Relaxed structures: Ti4GaC3

The amount of N in Ti4GaC3 was varied, by putting it in place of one C atom (site 2 of 2) in cells of 48 and 16 atoms. In each cell the atoms and the lattice relaxed.

N substituting for C (site 2 of 2) in Ti4GaC3 (P63/mmc), 5.56% N, relaxed in r2SCAN:
{"group": "P31m", "cell": {"a": 5.33, "c": 23.13}, "sites": [["C", "1a", 0, 0, 0.8896], ["C", "2b", "1/3", "2/3", 0.6101], ["C", "2b", "1/3", "2/3", 0.8896], ["C", "3c", 0, 0.3333, 0.1098], ["C", "3c", 0, 0.3334, 0.3906], ["C", "3c", 0, 0.6667, 0.9997], ["C", "3c", 0, 0.6667, 0.5007], ["Ga", "1a", 0, 0, 0.2502], ["Ga", "2b", "1/3", "2/3", 0.2502], ["Ga", "3c", 0, 0.3341, 0.7493], ["N", "1a", 0, 0, 0.6103], ["Ti", "1a", 0, 0, 0.0515], ["Ti", "1a", 0, 0, 0.4488], ["Ti", "2b", "1/3", "2/3", 0.0515], ["Ti", "2b", "1/3", "2/3", 0.4488], ["Ti", "3c", 0, 0.3333, 0.9479], ["Ti", "3c", 0, 0.3342, 0.5521], ["Ti", "3c", 0, 0.6666, 0.844], ["Ti", "3c", 0, 0.6667, 0.1554], ["Ti", "3c", 0, 0.6667, 0.3449], ["Ti", "3c", 0, 0.6694, 0.6554]]}

N substituting for C (site 2 of 2) in Ti4GaC3 (P63/mmc), 5.56% N, relaxed in PBEsol:
{"group": "P31m", "cell": {"a": 5.292, "c": 22.96}, "sites": [["C", "1a", 0, 0, 0.89], ["C", "2b", "1/3", "2/3", 0.6097], ["C", "2b", "1/3", "2/3", 0.89], ["C", "3c", 0, 0.3333, 0.1094], ["C", "3c", 0, 0.3333, 0.3909], ["C", "3c", 0, 0.6667, 0.9997], ["C", "3c", 0, 0.6667, 0.5006], ["Ga", "1a", 0, 0, 0.2502], ["Ga", "2b", "1/3", "2/3", 0.2502], ["Ga", "3c", 0, 0.3342, 0.7493], ["N", "1a", 0, 0, 0.6098], ["Ti", "1a", 0, 0, 0.0515], ["Ti", "1a", 0, 0, 0.4488], ["Ti", "2b", "1/3", "2/3", 0.0515], ["Ti", "2b", "1/3", "2/3", 0.4489], ["Ti", "3c", 0, 0.3333, 0.9479], ["Ti", "3c", 0, 0.3335, 0.5522], ["Ti", "3c", 0, 0.6666, 0.8442], ["Ti", "3c", 0, 0.6666, 0.3451], ["Ti", "3c", 0, 0.6667, 0.1553], ["Ti", "3c", 0, 0.6696, 0.6551]]}

N substituting for C (site 2 of 2) in Ti4GaC3 (P63/mmc), 5.56% N, relaxed in HSE06:
{"group": "P31m", "cell": {"a": 5.302, "c": 23.082}, "sites": [["C", "1a", 0, 0, 0.8899], ["C", "2b", "1/3", "2/3", 0.6097], ["C", "2b", "1/3", "2/3", 0.8899], ["C", "3c", 0, 0.3333, 0.1094], ["C", "3c", 0, 0.3334, 0.3909], ["C", "3c", 0, 0.6667, 0.9997], ["C", "3c", 0, 0.6668, 0.5006], ["Ga", "1a", 0, 0, 0.2502], ["Ga", "2b", "1/3", "2/3", 0.2502], ["Ga", "3c", 0, 0.3339, 0.7493], ["N", "1a", 0, 0, 0.61], ["Ti", "1a", 0, 0, 0.0512], ["Ti", "1a", 0, 0, 0.4491], ["Ti", "2b", "1/3", "2/3", 0.0512], ["Ti", "2b", "1/3", "2/3", 0.4491], ["Ti", "3c", 0, 0.3333, 0.9482], ["Ti", "3c", 0, 0.3343, 0.5518], ["Ti", "3c", 0, 0.6666, 0.8446], ["Ti", "3c", 0, 0.6667, 0.1548], ["Ti", "3c", 0, 0.6667, 0.3455], ["Ti", "3c", 0, 0.6692, 0.6549]]}

N substituting for C (site 2 of 2) in Ti4GaC3 (P63/mmc), 16.7% N, relaxed in r2SCAN:
16
Lattice="3.0706 0 0 -1.5353 2.6592 0 0 0 23.0785" pbc="T T T"
Ti 0 1.773 1.183
C 1.535 0.886 2.532
Ti 0 0 3.589
Ga 0 1.773 5.782
Ti 0 0 7.97
C 1.535 0.886 9.032
Ti 0 1.773 10.375
C 0 0 11.58
Ti 1.535 0.886 12.759
N 0 1.773 14.078
Ti 0 0 15.122
Ga 1.535 0.886 17.269
Ti 0 0 19.458
C 0 1.773 20.514
Ti 1.535 0.886 21.862
C 0 0 23.063

N substituting for C (site 2 of 2) in Ti4GaC3 (P63/mmc), 16.7% N, relaxed in PBEsol:
16
Lattice="3.0495 0 0 -1.5247 2.6409 0 0 0 22.91" pbc="T T T"
Ti 0 1.761 1.174
C 1.525 0.88 2.504
Ti 0 0 3.558
Ga 0 1.761 5.74
Ti 0 0 7.918
C 1.525 0.88 8.974
Ti 0 1.761 10.304
C 0 0 11.492
Ti 1.525 0.88 12.67
N 0 1.761 13.967
Ti 0 0 14.999
Ga 1.525 0.88 17.144
Ti 0 0 19.32
C 0 1.761 20.374
Ti 1.525 0.88 21.703
C 0 0 22.894

N substituting for C (site 2 of 2) in Ti4GaC3 (P63/mmc), 16.7% N, relaxed in HSE06:
16
Lattice="3.0547 0 0 -1.5274 2.6455 0 0 0 23.0223" pbc="T T T"
Ti 0 1.764 1.173
C 1.527 0.882 2.519
Ti 0 0 3.567
Ga 0 1.764 5.769
Ti 0 0 7.964
C 1.527 0.882 9.018
Ti 0 1.764 10.359
C 0 0 11.549
Ti 1.527 0.882 12.724
N 0 1.764 14.035
Ti 0 0 15.071
Ga 1.527 0.882 17.223
Ti 0 0 19.426
C 0 1.764 20.472
Ti 1.527 0.882 21.816
C 0 0 23.007
